Co3Pd2Ni2 (R3m)

The starting structure is that of Co (Fm-3m), with 2/7 of the Co replaced by Ni and 2/7 of the Co replaced by Pd in one ordered arrangement.

How was it computed?
Structure relaxed by PBE in a DFT program. Also run on that structure: r2SCAN. Relaxed separately: the machine-learned potential PET-OMat-S.

Computing times, on virtual CPUs of a shared Intel Xeon (Granite Rapids) server
Method | k-points | One run
PBE | 16×16×16 | 2.8 min on 16 CPUs
r2SCAN | 16×16×16 | 4.2 min on 16 CPUs
PET-OMat-S | n/a | under 1 s on 1 CPU
One run is the wall time to compute the 7-atom cell from scratch, at fixed geometry with those k-points, plus any analysis of its bands, orbitals and charges, which differs between methods.

The density of states is a broadened average over interpolated bands, and can be 20% or more from the value at the Fermi level itself. Bulk Co3Pd2Ni2 was computed with parallel spins. At its relaxed geometry under PBE, one antiparallel start ends about 195 meV per magnetic atom higher, and no other order was tried.

Where are the atoms?
The crystal is trigonal, R3m (No. 160, hexagonal axes), with a = 2.616 Å, c = 43.861 Å. Its sites are Co 3a (0, 0, 0.0044), 3a (0, 0, 0.4273), 3a (0, 0, 0.7154); Ni 3a (0, 0, 0.5715), 3a (0, 0, 0.1384); Pd 3a (0, 0, 0.2878), 3a (0, 0, 0.8552).

What does the calculation predict?
Property | PBE | PET-OMat-S | r2SCAN
Formation energy (eV/atom) | 0.079 | 0.074 | n/a
Spin moment per atom (μB) | 1.03 | n/a | 1.14
Volume per atom (Å³) | 12.38 | 12.30 | n/a
Bulk modulus (GPa) | n/a | 186 | n/a
Density of states at E_F (states/eV per atom) | 1.31 | n/a | 0.92

It has no band gap in PBE, and the states at the Fermi level are mainly Co d and Ni d.

What is known of its stability?
At 0 K, PET-OMat-S finds no imaginary vibration at the zone centre. In PBE it is unstable against its elements.